Relaxed structures: Ni8GeSi7

Biaxial strain was applied to Ni8GeSi7 in the (100) plane. Positive strain is tensile. Indices refer to the conventional cell of the ordered crystal (Pm). The atoms and the rest of the lattice relaxed, so that the only stress is the imposed one.

Ni8GeSi7 (Pm), relaxed in PBEsol (VASP):
{"group": "Pm", "cell": {"a": 5.567, "b": 3.329, "c": 10.346, "beta": 90.08}, "sites": [["Ge", "1a", 0.9127, 0, 0.6589], ["Ni", "1a", 0.1871, 0, 0.9966], ["Ni", "1a", 0.1929, 0, 0.4927], ["Ni", "1a", 0.3127, 0, 0.2445], ["Ni", "1a", 0.3157, 0, 0.7478], ["Ni", "1b", 0.68, 0.5, 0.7599], ["Ni", "1b", 0.6879, 0.5, 0.2528], ["Ni", "1b", 0.81, 0.5, 0.4983], ["Ni", "1b", 0.8125, 0.5, 0.0056], ["Si", "1a", 0.5827, 0, 0.9127], ["Si", "1a", 0.5834, 0, 0.408], ["Si", "1a", 0.9163, 0, 0.1603], ["Si", "1b", 0.0859, 0.5, 0.3381], ["Si", "1b", 0.0865, 0.5, 0.8432], ["Si", "1b", 0.4153, 0.5, 0.0902], ["Si", "1b", 0.4184, 0.5, 0.5903]]}

Ni8GeSi7 (Pm), -2% biaxial strain in the (100) plane, relaxed in PBEsol (VASP):
{"group": "Pm", "cell": {"a": 5.68, "b": 3.263, "c": 10.139, "beta": 90.03}, "sites": [["Ge", "1a", 0.9172, 0, 0.6591], ["Ni", "1a", 0.1887, 0, 0.9967], ["Ni", "1a", 0.1943, 0, 0.493], ["Ni", "1a", 0.3111, 0, 0.2447], ["Ni", "1a", 0.3149, 0, 0.7474], ["Ni", "1b", 0.6812, 0.5, 0.7592], ["Ni", "1b", 0.6892, 0.5, 0.2528], ["Ni", "1b", 0.8079, 0.5, 0.4987], ["Ni", "1b", 0.8113, 0.5, 0.0053], ["Si", "1a", 0.5793, 0, 0.9124], ["Si", "1a", 0.5794, 0, 0.408], ["Si", "1a", 0.92, 0, 0.1603], ["Si", "1b", 0.0818, 0.5, 0.3386], ["Si", "1b", 0.0832, 0.5, 0.8432], ["Si", "1b", 0.4191, 0.5, 0.0904], ["Si", "1b", 0.4216, 0.5, 0.5902]]}

Ni8GeSi7 (Pm), -1% biaxial strain in the (100) plane, relaxed in PBEsol (VASP):
{"group": "Pm", "cell": {"a": 5.622, "b": 3.296, "c": 10.242, "beta": 90.06}, "sites": [["Ge", "1a", 0.9149, 0, 0.659], ["Ni", "1a", 0.1878, 0, 0.9966], ["Ni", "1a", 0.1936, 0, 0.4928], ["Ni", "1a", 0.3119, 0, 0.2446], ["Ni", "1a", 0.3154, 0, 0.7475], ["Ni", "1b", 0.6806, 0.5, 0.7596], ["Ni", "1b", 0.6885, 0.5, 0.2528], ["Ni", "1b", 0.8091, 0.5, 0.4985], ["Ni", "1b", 0.8119, 0.5, 0.0055], ["Si", "1a", 0.581, 0, 0.9126], ["Si", "1a", 0.5814, 0, 0.408], ["Si", "1a", 0.9181, 0, 0.1603], ["Si", "1b", 0.0838, 0.5, 0.3383], ["Si", "1b", 0.0848, 0.5, 0.8431], ["Si", "1b", 0.4172, 0.5, 0.0903], ["Si", "1b", 0.42, 0.5, 0.5903]]}

Ni8GeSi7 (Pm), +1% biaxial strain in the (100) plane, relaxed in PBEsol (VASP):
{"group": "Pm", "cell": {"a": 5.512, "b": 3.362, "c": 10.449, "beta": 90.1}, "sites": [["Ge", "1a", 0.9103, 0, 0.6586], ["Ni", "1a", 0.1865, 0, 0.9967], ["Ni", "1a", 0.1924, 0, 0.4926], ["Ni", "1a", 0.3134, 0, 0.2444], ["Ni", "1a", 0.3159, 0, 0.748], ["Ni", "1b", 0.6794, 0.5, 0.7603], ["Ni", "1b", 0.6875, 0.5, 0.2528], ["Ni", "1b", 0.8109, 0.5, 0.498], ["Ni", "1b", 0.8131, 0.5, 0.0057], ["Si", "1a", 0.5845, 0, 0.9128], ["Si", "1a", 0.5854, 0, 0.4078], ["Si", "1a", 0.9144, 0, 0.1603], ["Si", "1b", 0.088, 0.5, 0.338], ["Si", "1b", 0.0883, 0.5, 0.8433], ["Si", "1b", 0.4134, 0.5, 0.0902], ["Si", "1b", 0.4167, 0.5, 0.5905]]}

Ni8GeSi7 (Pm), +2% biaxial strain in the (100) plane, relaxed in PBEsol (VASP):
{"group": "Pm", "cell": {"a": 5.452, "b": 3.396, "c": 10.553, "beta": 90.13}, "sites": [["Ge", "1a", 0.9075, 0, 0.6583], ["Ni", "1a", 0.1858, 0, 0.9967], ["Ni", "1a", 0.192, 0, 0.4926], ["Ni", "1a", 0.314, 0, 0.2443], ["Ni", "1a", 0.3161, 0, 0.7483], ["Ni", "1b", 0.6787, 0.5, 0.7606], ["Ni", "1b", 0.6869, 0.5, 0.2527], ["Ni", "1b", 0.8119, 0.5, 0.4977], ["Ni", "1b", 0.8136, 0.5, 0.0057], ["Si", "1a", 0.5866, 0, 0.9129], ["Si", "1a", 0.5878, 0, 0.4075], ["Si", "1a", 0.9121, 0, 0.1601], ["Si", "1b", 0.0905, 0.5, 0.3379], ["Si", "1b", 0.0905, 0.5, 0.8436], ["Si", "1b", 0.4111, 0.5, 0.0903], ["Si", "1b", 0.4148, 0.5, 0.5906]]}

Ni8GeSi7 (Pm), +2% biaxial strain in the (100) plane, other dimensions held, relaxed in PBEsol (VASP):
{"group": "Pm", "cell": {"a": 5.567, "b": 3.396, "c": 10.553, "beta": 90.08}, "sites": [["Ge", "1a", 0.9107, 0, 0.6579], ["Ni", "1a", 0.1878, 0, 0.9973], ["Ni", "1a", 0.1939, 0, 0.4931], ["Ni", "1a", 0.312, 0, 0.245], ["Ni", "1a", 0.3149, 0, 0.7488], ["Ni", "1b", 0.6804, 0.5, 0.7599], ["Ni", "1b", 0.6887, 0.5, 0.2521], ["Ni", "1b", 0.8093, 0.5, 0.4972], ["Ni", "1b", 0.8118, 0.5, 0.0052], ["Si", "1a", 0.5841, 0, 0.9122], ["Si", "1a", 0.5849, 0, 0.4071], ["Si", "1a", 0.915, 0, 0.1596], ["Si", "1b", 0.0874, 0.5, 0.3386], ["Si", "1b", 0.0878, 0.5, 0.8441], ["Si", "1b", 0.4139, 0.5, 0.0909], ["Si", "1b", 0.4172, 0.5, 0.5912]]}
